Relaxed structures: HfZrNi2Si4

Hydrostatic pressure was applied to HfZrNi2Si4. The atoms and the lattice relaxed at each pressure.

HfZrNi2Si4 (P4mm), at 2 GPa, relaxed in r2SCAN:
{"group": "P4mm", "cell": {"a": 3.662, "c": 8.816}, "sites": [["Hf", "1a", 0, 0, 0.0064], ["Ni", "2c", 0, 0.5, 0.7497], ["Si", "1a", 0, 0, 0.5955], ["Si", "1b", 0.5, 0.5, 0.9039], ["Si", "2c", 0, 0.5, 0.2436], ["Zr", "1b", 0.5, 0.5, 0.4846]]}

HfZrNi2Si4 (P4mm), at 2 GPa, relaxed in PBEsol:
{"group": "P4mm", "cell": {"a": 3.651, "c": 8.689}, "sites": [["Hf", "1a", 0, 0, 0.0053], ["Ni", "2c", 0, 0.5, 0.7493], ["Si", "1a", 0, 0, 0.5899], ["Si", "1b", 0.5, 0.5, 0.9084], ["Si", "2c", 0, 0.5, 0.2443], ["Zr", "1b", 0.5, 0.5, 0.4863]]}

HfZrNi2Si4 (P4mm), at 2 GPa, relaxed in HSE06:
{"group": "P4mm", "cell": {"a": 3.669, "c": 8.746}, "sites": [["Hf", "1a", 0, 0, 0.0055], ["Ni", "2c", 0, 0.5, 0.749], ["Si", "1a", 0, 0, 0.5942], ["Si", "1b", 0.5, 0.5, 0.9028], ["Si", "2c", 0, 0.5, 0.245], ["Zr", "1b", 0.5, 0.5, 0.4865]]}

HfZrNi2Si4 (P4mm), at 4 GPa, relaxed in r2SCAN:
{"group": "P4mm", "cell": {"a": 3.648, "c": 8.769}, "sites": [["Hf", "1a", 0, 0, 0.0063], ["Ni", "2c", 0, 0.5, 0.7496], ["Si", "1a", 0, 0, 0.5942], ["Si", "1b", 0.5, 0.5, 0.9051], ["Si", "2c", 0, 0.5, 0.2436], ["Zr", "1b", 0.5, 0.5, 0.4848]]}

HfZrNi2Si4 (P4mm), at 4 GPa, relaxed in PBEsol:
{"group": "P4mm", "cell": {"a": 3.638, "c": 8.643}, "sites": [["Hf", "1a", 0, 0, 0.0052], ["Ni", "2c", 0, 0.5, 0.7493], ["Si", "1a", 0, 0, 0.5886], ["Si", "1b", 0.5, 0.5, 0.9096], ["Si", "2c", 0, 0.5, 0.2443], ["Zr", "1b", 0.5, 0.5, 0.4864]]}

HfZrNi2Si4 (P4mm), at 4 GPa, relaxed in HSE06:
{"group": "P4mm", "cell": {"a": 3.654, "c": 8.703}, "sites": [["Hf", "1a", 0, 0, 0.0055], ["Ni", "2c", 0, 0.5, 0.749], ["Si", "1a", 0, 0, 0.5928], ["Si", "1b", 0.5, 0.5, 0.9042], ["Si", "2c", 0, 0.5, 0.245], ["Zr", "1b", 0.5, 0.5, 0.4865]]}

HfZrNi2Si4 (P4mm), at 6 GPa, relaxed in r2SCAN:
{"group": "P4mm", "cell": {"a": 3.635, "c": 8.724}, "sites": [["Hf", "1a", 0, 0, 0.0061], ["Ni", "2c", 0, 0.5, 0.7496], ["Si", "1a", 0, 0, 0.593], ["Si", "1b", 0.5, 0.5, 0.9064], ["Si", "2c", 0, 0.5, 0.2437], ["Zr", "1b", 0.5, 0.5, 0.4849]]}

HfZrNi2Si4 (P4mm), at 6 GPa, relaxed in PBEsol:
{"group": "P4mm", "cell": {"a": 3.625, "c": 8.598}, "sites": [["Hf", "1a", 0, 0, 0.005], ["Ni", "2c", 0, 0.5, 0.7492], ["Si", "1a", 0, 0, 0.5874], ["Si", "1b", 0.5, 0.5, 0.9109], ["Si", "2c", 0, 0.5, 0.2444], ["Zr", "1b", 0.5, 0.5, 0.4865]]}

HfZrNi2Si4 (P4mm), at 6 GPa, relaxed in HSE06:
{"group": "P4mm", "cell": {"a": 3.64, "c": 8.664}, "sites": [["Hf", "1a", 0, 0, 0.0056], ["Ni", "2c", 0, 0.5, 0.7489], ["Si", "1a", 0, 0, 0.5914], ["Si", "1b", 0.5, 0.5, 0.9056], ["Si", "2c", 0, 0.5, 0.245], ["Zr", "1b", 0.5, 0.5, 0.4865]]}
